Relaxed structures: ZrNbSi2As2

One point defect at a time was put into ZrNbSi2As2: Nb vacancy; Si interstitial. The perfect cell has 24 atoms. Its lattice was held, and the atoms relaxed.

ZrNbSi2As2 (P4mm), relaxed in r2SCAN+SOC:
{"group": "P4mm", "cell": {"a": 3.551, "c": 8.145}, "sites": [["As", "1a", 0, 0, 0.1363], ["As", "1b", 0.5, 0.5, 0.356], ["Nb", "1a", 0, 0, 0.4834], ["Si", "2c", 0, 0.5, 0.7326], ["Zr", "1b", 0.5, 0.5, 0.0015]]}

A neutral Nb vacancy in ZrNbSi2As2 (P4mm), 24-atom cell, relaxed in r2SCAN:
{"group": "I4mm", "cell": {"a": 7.102, "c": 16.293}, "sites": [["As", "2a", 0, 0, 0.1712], ["As", "2a", 0, 0, 0.6966], ["As", "4b", 0, 0.5, 0.1818], ["As", "8c", 0.2491, 0.2491, 0.568], ["Nb", "2a", 0, 0, 0.0076], ["Nb", "4b", 0, 0.5, 0.0095], ["Si", "8d", 0, 0.2474, 0.3862], ["Si", "8d", 0, 0.2513, 0.8836], ["Zr", "8c", 0.2493, 0.2493, 0.2495]]}

A neutral Nb vacancy in ZrNbSi2As2 (P4mm), 24-atom cell, relaxed in PBEsol:
{"group": "I4mm", "cell": {"a": 7.037, "c": 16.184}, "sites": [["As", "2a", 0, 0, 0.1716], ["As", "2a", 0, 0, 0.6938], ["As", "4b", 0, 0.5, 0.1807], ["As", "8c", 0.2469, 0.2469, 0.5687], ["Nb", "2a", 0, 0, 0.008], ["Nb", "4b", 0, 0.5, 0.0095], ["Si", "8d", 0, 0.2473, 0.3864], ["Si", "8d", 0, 0.2512, 0.8835], ["Zr", "8c", 0.2489, 0.2489, 0.2497]]}

A neutral Si interstitial in ZrNbSi2As2 (P4mm), 24-atom cell, relaxed in r2SCAN:
{"group": "I4mm", "cell": {"a": 7.102, "c": 16.293}, "sites": [["As", "2a", 0, 0, 0.1657], ["As", "2a", 0, 0, 0.6798], ["As", "4b", 0, 0.5, 0.1857], ["As", "8c", 0.2483, 0.2483, 0.5707], ["Nb", "2a", 0, 0, 0.0035], ["Nb", "2a", 0, 0, 0.5053], ["Nb", "4b", 0, 0.5, 0.0114], ["Si", "2a", 0, 0, 0.3041], ["Si", "8d", 0, 0.2485, 0.8827], ["Si", "8d", 0, 0.2673, 0.3893], ["Zr", "8c", 0.2485, 0.2485, 0.7509]]}

A neutral Si interstitial in ZrNbSi2As2 (P4mm), 24-atom cell, relaxed in PBEsol:
{"group": "I4mm", "cell": {"a": 7.037, "c": 16.184}, "sites": [["As", "2a", 0, 0, 0.1631], ["As", "2a", 0, 0, 0.6784], ["As", "4b", 0, 0.5, 0.1845], ["As", "8c", 0.2482, 0.2482, 0.572], ["Nb", "2a", 0, 0, 0.0033], ["Nb", "2a", 0, 0, 0.5058], ["Nb", "4b", 0, 0.5, 0.0117], ["Si", "2a", 0, 0, 0.3021], ["Si", "8d", 0, 0.2483, 0.8825], ["Si", "8d", 0, 0.2666, 0.3898], ["Zr", "8c", 0.2487, 0.2487, 0.7511]]}

A neutral Si interstitial in ZrNbSi2As2 (P4mm), 24-atom cell, relaxed in r2SCAN+SOC:
{"group": "I4mm", "cell": {"a": 7.103, "c": 16.291}, "sites": [["As", "2a", 0, 0, 0.1656], ["As", "2a", 0, 0, 0.6799], ["As", "4b", 0, 0.5, 0.1857], ["As", "8c", 0.2483, 0.2483, 0.5707], ["Nb", "2a", 0, 0, 0.0035], ["Nb", "2a", 0, 0, 0.5053], ["Nb", "4b", 0, 0.5, 0.0114], ["Si", "2a", 0, 0, 0.3042], ["Si", "8d", 0, 0.2485, 0.8827], ["Si", "8d", 0, 0.2674, 0.3893], ["Zr", "8c", 0.2485, 0.2485, 0.7509]]}
